Relaxed structures: AgCu2

In AgCu2, one Ag atom in 12 (13-fold site) was replaced by Pt or Au. All runs used one cell of 36 atoms, in which the atoms and the lattice relaxed.

AgCu2 (C2/m), relaxed in PBEsol:
{"group": "C2/m", "cell": {"a": 3.928, "b": 3.921, "c": 15.463, "beta": 97.17}, "sites": [["Ag", "2a", 0, 0, 0], ["Ag", "4i", 0.0696, 0.5, 0.1381], ["Cu", "4i", 0.1292, 0, 0.2571], ["Cu", "4i", 0.1776, 0.5, 0.3544], ["Cu", "4i", 0.2258, 0, 0.4514]]}

AgCu2 (C2/m), relaxed in HSE06:
{"group": "C2/m", "cell": {"a": 3.94, "b": 3.952, "c": 16.229, "beta": 96.96}, "sites": [["Ag", "2a", 0, 0, 0], ["Ag", "4i", 0.0685, 0.5, 0.1368], ["Cu", "4i", 0.1277, 0, 0.255], ["Cu", "4i", 0.1766, 0.5, 0.3529], ["Cu", "4i", 0.2254, 0, 0.4508]]}

Pt substituting for Ag (13-fold site) in AgCu2 (C2/m), 1 in 12, relaxed in PBEsol:
36
Lattice="-5.5394 0.0114 0.0052 -0.0114 5.5394 0.0052 -1.3738 1.3738 -15.332" pbc="T T T"
Ag -5.533 2.769 -13.253
Ag -2.769 2.762 -13.224
Ag -5.537 5.544 -13.219
Ag -2.773 5.537 -13.203
Cu -4.161 1.397 -11.373
Cu -1.367 1.392 -11.398
Cu -4.168 4.142 -11.393
Cu -1.371 4.135 -11.423
Cu -5.558 2.794 -9.873
Cu -2.747 2.789 -9.899
Cu -5.564 5.522 -9.894
Cu -2.752 5.516 -9.922
Cu -4.139 1.375 -8.463
Cu -1.391 1.369 -8.405
Cu -4.144 4.167 -8.399
Cu -1.397 4.161 -8.347
Cu -5.505 2.741 -6.922
Cu -2.803 2.734 -6.904
Cu -5.51 5.578 -6.899
Cu -2.809 5.573 -6.881
Cu -1.38 4.144 -5.491
Cu -1.374 1.389 -5.417
Cu -4.164 4.149 -5.411
Cu -4.159 1.395 -5.327
Cu -5.582 2.818 -3.901
Cu -2.728 2.811 -3.913
Cu -5.587 5.504 -3.907
Cu -2.734 5.498 -3.919
Ag -4.153 1.389 -2.153
Ag -1.385 1.383 -2.103
Ag -4.158 4.16 -2.098
Pt -1.39 4.154 -2.127
Ag -2.77 2.78 -0.016
Ag -0.01 2.774 -0.018
Ag -2.776 5.54 -0.015
Ag -0.016 5.534 -0.016

Pt substituting for Ag (13-fold site) in AgCu2 (C2/m), 1 in 12, relaxed in r2SCAN:
36
Lattice="-5.6048 0.011 0.0045 -0.011 5.6048 0.0045 -1.3919 1.3919 -15.2922" pbc="T T T"
Ag -5.599 2.802 -13.195
Ag -2.804 2.796 -13.156
Ag -5.603 5.612 -13.151
Ag -2.808 5.605 -13.129
Cu -1.383 4.18 -11.351
Cu -4.217 1.42 -11.292
Cu -1.379 1.415 -11.321
Cu -4.223 4.187 -11.317
Cu -2.781 5.578 -9.877
Cu -5.628 2.831 -9.809
Cu -2.777 2.827 -9.843
Cu -5.634 5.585 -9.839
Cu -4.184 1.387 -8.443
Cu -1.413 1.382 -8.371
Cu -4.19 4.221 -8.366
Cu -1.418 4.215 -8.305
Cu -5.564 2.767 -6.92
Cu -2.843 2.761 -6.895
Cu -2.849 5.646 -6.865
Cu -5.568 5.651 -6.89
Cu -1.394 4.191 -5.521
Cu -1.388 1.408 -5.431
Cu -4.216 4.196 -5.427
Cu -4.211 1.414 -5.321
Cu -2.758 5.555 -3.957
Cu -5.657 2.86 -3.934
Cu -2.752 2.854 -3.948
Cu -5.662 5.56 -3.944
Ag -4.202 1.405 -2.195
Pt -1.407 4.204 -2.159
Ag -1.402 1.399 -2.131
Ag -4.207 4.21 -2.127
Ag -2.802 2.814 -0.02
Ag -0.011 2.808 -0.022
Ag -2.808 5.605 -0.02
Ag -0.017 5.599 -0.02

Pt substituting for Ag (13-fold site) in AgCu2 (C2/m), 1 in 12, relaxed in HSE06:
36
Lattice="-5.5922 0.0032 0.0023 -0.0032 5.5922 0.0023 -1.3936 1.3936 -15.9353" pbc="T T T"
Ag -5.589 2.794 -13.8
Ag -2.796 2.79 -13.768
Ag -5.588 5.594 -13.766
Ag -2.798 5.592 -13.751
Cu -4.203 1.409 -11.855
Cu -1.384 1.403 -11.878
Cu -4.201 4.181 -11.875
Cu -1.39 4.184 -11.9
Cu -5.613 2.818 -10.294
Cu -2.772 2.811 -10.309
Cu -5.608 5.57 -10.306
Cu -2.78 5.575 -10.324
Cu -4.189 1.395 -8.795
Cu -1.399 1.386 -8.741
Cu -4.183 4.196 -8.739
Cu -1.408 4.203 -8.687
Cu -5.563 2.768 -7.177
Cu -2.824 2.759 -7.165
Cu -5.556 5.622 -7.163
Cu -2.833 5.628 -7.152
Cu -1.397 4.192 -5.68
Cu -1.389 1.398 -5.607
Cu -4.196 4.187 -5.604
Cu -4.2 1.406 -5.513
Cu -5.641 2.847 -4.027
Cu -2.747 2.84 -4.033
Cu -5.638 5.545 -4.031
Cu -2.753 5.548 -4.038
Ag -4.194 1.399 -2.228
Ag -1.398 1.396 -2.173
Ag -4.194 4.195 -2.17
Pt -1.4 4.195 -2.204
Ag -2.791 2.804 -0.032
Ag -0.008 2.802 -0.032
Ag -2.793 5.587 -0.032
Ag -0.01 5.585 -0.032

Pt substituting for Ag (13-fold site) in AgCu2 (C2/m), 1 in 12, relaxed in HISS:
36
Lattice="-5.596 0.0011 0.0019 -0.0011 5.596 0.0019 -1.3949 1.3949 -15.8965" pbc="T T T"
Ag -5.592 2.795 -13.765
Ag -2.798 2.792 -13.733
Ag -5.59 5.596 -13.731
Ag -2.799 5.596 -13.716
Cu -1.39 4.188 -11.867
Cu -4.207 1.41 -11.82
Cu -1.384 1.403 -11.844
Cu -4.202 4.182 -11.842
Cu -5.618 2.82 -10.265
Cu -2.772 2.812 -10.28
Cu -5.61 5.571 -10.278
Cu -2.781 5.579 -10.295
Cu -4.193 1.396 -8.775
Cu -1.399 1.386 -8.719
Cu -4.184 4.197 -8.717
Cu -1.409 4.206 -8.662
Cu -5.566 2.768 -7.16
Cu -2.826 2.758 -7.147
Cu -5.557 5.624 -7.145
Cu -2.835 5.633 -7.135
Cu -1.398 4.195 -5.671
Cu -1.389 1.398 -5.597
Cu -4.197 4.187 -5.595
Cu -4.204 1.406 -5.499
Cu -5.647 2.849 -4.022
Cu -2.745 2.843 -4.028
Cu -5.642 5.544 -4.026
Cu -2.752 5.549 -4.032
Ag -4.196 1.399 -2.228
Ag -1.398 1.397 -2.172
Ag -4.195 4.197 -2.17
Pt -1.4 4.197 -2.201
Ag -2.791 2.805 -0.035
Ag -0.007 2.805 -0.034
Ag -2.792 5.59 -0.034
Ag -0.008 5.589 -0.035

Au substituting for Ag (13-fold site) in AgCu2 (C2/m), 1 in 12, relaxed in PBEsol:
36
Lattice="-5.5681 0.0056 0.0047 -0.0056 5.5681 0.0047 -1.3808 1.3808 -15.2517" pbc="T T T"
Ag -4.165 1.384 -15.247
Ag -1.381 1.381 -15.249
Ag -4.168 4.168 -15.244
Ag -1.384 4.165 -15.247
Ag -5.561 2.779 -13.149
Ag -2.779 2.776 -13.137
Ag -5.563 5.566 -13.132
Ag -2.782 5.563 -13.121
Cu -4.179 1.398 -11.309
Cu -1.377 1.395 -11.323
Cu -4.182 4.164 -11.318
Cu -1.38 4.161 -11.333
Cu -2.773 5.554 -9.855
Cu -5.574 2.793 -9.82
Cu -2.77 2.789 -9.84
Cu -5.576 5.557 -9.835
Cu -4.163 1.382 -8.389
Cu -1.395 1.378 -8.365
Cu -4.165 4.181 -8.36
Cu -1.399 4.18 -8.336
Cu -5.55 2.769 -6.895
Cu -2.795 2.765 -6.882
Cu -5.552 5.582 -6.878
Cu -2.799 5.581 -6.865
Cu -4.178 1.397 -5.37
Cu -1.381 1.393 -5.41
Cu -4.18 4.168 -5.406
Cu -1.385 4.167 -5.441
Cu -5.578 2.797 -3.913
Cu -2.769 2.793 -3.923
Cu -5.58 5.556 -3.918
Cu -2.773 5.555 -3.927
Ag -4.173 1.392 -2.118
Ag -1.391 1.389 -2.101
Ag -4.176 4.178 -2.096
Au -1.393 4.175 -2.12

Au substituting for Ag (13-fold site) in AgCu2 (C2/m), 1 in 12, relaxed in r2SCAN (doubtful: it relaxed to a cell whose proportions differ from the given one's by over 8%):
36
Lattice="-5.843 -0.0002 0.0011 0.0002 5.843 0.0011 -1.4564 1.4564 -14.1535" pbc="T T T"
Ag -1.459 4.381 -14.151
Ag -5.838 2.916 -12.145
Ag -2.92 2.919 -12.128
Ag -5.84 5.842 -12.126
Ag -2.917 5.839 -12.11
Cu -4.382 1.461 -10.425
Cu -1.455 1.471 -10.424
Cu -4.392 4.377 -10.423
Cu -1.445 4.367 -10.427
Cu -5.836 2.914 -9.079
Cu -2.924 2.926 -9.089
Cu -5.848 5.845 -9.088
Cu -2.911 5.833 -9.098
Cu -4.37 1.448 -7.751
Cu -1.469 1.462 -7.748
Cu -4.384 4.39 -7.747
Cu -1.455 4.377 -7.741
Cu -5.829 2.908 -6.408
Cu -2.931 2.921 -6.405
Cu -2.918 5.839 -6.4
Cu -5.842 5.852 -6.404
Cu -1.463 1.466 -5.066
Cu -4.387 4.385 -5.065
Cu -1.451 4.373 -5.077
Cu -4.376 1.454 -5.045
Cu -5.84 2.919 -3.722
Cu -2.921 2.928 -3.723
Cu -5.85 5.842 -3.722
Cu -2.911 5.833 -3.724
Au -1.458 4.38 -2.053
Ag -4.38 1.458 -2.024
Ag -1.461 1.461 -2.018
Ag -4.382 4.382 -2.017
Ag -2.919 2.925 0.002
Ag -2.918 5.84 0.002
Ag -0.003 5.84 0.002

Au substituting for Ag (13-fold site) in AgCu2 (C2/m), 1 in 12, relaxed in HSE06:
36
Lattice="-5.6369 -0.0045 0.0016 0.0045 5.6369 0.0016 -1.4045 1.4045 -15.7673" pbc="T T T"
Ag -5.63 2.81 -13.613
Ag -2.815 2.812 -13.598
Ag -5.628 5.631 -13.597
Ag -2.812 5.632 -13.582
Cu -4.231 1.41 -11.712
Cu -1.398 1.414 -11.725
Cu -4.23 4.215 -11.723
Cu -1.395 4.215 -11.735
Cu -5.642 2.821 -10.169
Cu -2.804 2.824 -10.184
Cu -5.64 5.62 -10.183
Cu -2.801 5.622 -10.197
Cu -4.219 1.398 -8.679
Cu -1.412 1.399 -8.65
Cu -4.215 4.228 -8.649
Cu -1.411 4.231 -8.624
Cu -5.617 2.796 -7.121
Cu -2.831 2.797 -7.111
Cu -5.614 5.647 -7.109
Cu -2.83 5.65 -7.099
Cu -1.403 1.411 -5.583
Cu -4.227 4.219 -5.581
Cu -1.401 4.222 -5.617
Cu -4.229 1.409 -5.534
Cu -5.651 2.83 -4.031
Cu -2.799 2.831 -4.036
Cu -5.648 5.615 -4.035
Cu -2.797 5.618 -4.04
Ag -4.226 1.405 -2.187
Ag -1.408 1.407 -2.162
Ag -4.223 4.224 -2.16
Au -1.406 4.227 -2.187
Ag -2.815 2.817 -0.002
Ag 0.001 2.819 -0.003
Ag -2.813 5.634 -0.001
Ag 0.004 5.636 -0.002

Au substituting for Ag (13-fold site) in AgCu2 (C2/m), 1 in 12, relaxed in HISS:
36
Lattice="-5.655 -0.0053 0.0026 0.0053 5.655 0.0026 -1.4059 1.4059 -15.6571" pbc="T T T"
Ag -5.646 2.816 -13.51
Ag -2.822 2.818 -13.495
Ag -5.643 5.646 -13.492
Ag -2.819 5.649 -13.478
Cu -4.244 1.414 -11.615
Cu -1.4 1.417 -11.629
Cu -4.242 4.225 -11.626
Cu -1.397 4.227 -11.64
Cu -5.66 2.83 -10.085
Cu -2.81 2.832 -10.102
Cu -5.656 5.635 -10.099
Cu -2.808 5.638 -10.116
Cu -4.231 1.401 -8.617
Cu -1.415 1.401 -8.586
Cu -4.226 4.24 -8.583
Cu -1.415 4.245 -8.556
Cu -5.632 2.802 -7.074
Cu -2.839 2.802 -7.063
Cu -5.627 5.664 -7.06
Cu -2.839 5.669 -7.05
Cu -1.404 1.413 -5.554
Cu -4.238 4.229 -5.551
Cu -1.404 4.234 -5.591
Cu -4.242 1.412 -5.499
Cu -5.67 2.839 -4.014
Cu -2.803 2.84 -4.02
Cu -5.665 5.628 -4.017
Cu -2.802 5.632 -4.023
Ag -4.238 1.408 -2.181
Ag -1.411 1.41 -2.156
Ag -4.235 4.236 -2.153
Au -1.409 4.239 -2.176
Ag -2.824 2.826 -0.002
Ag 0.001 2.829 -0.004
Ag -2.821 5.651 -0.001
Ag 0.004 5.654 -0.002
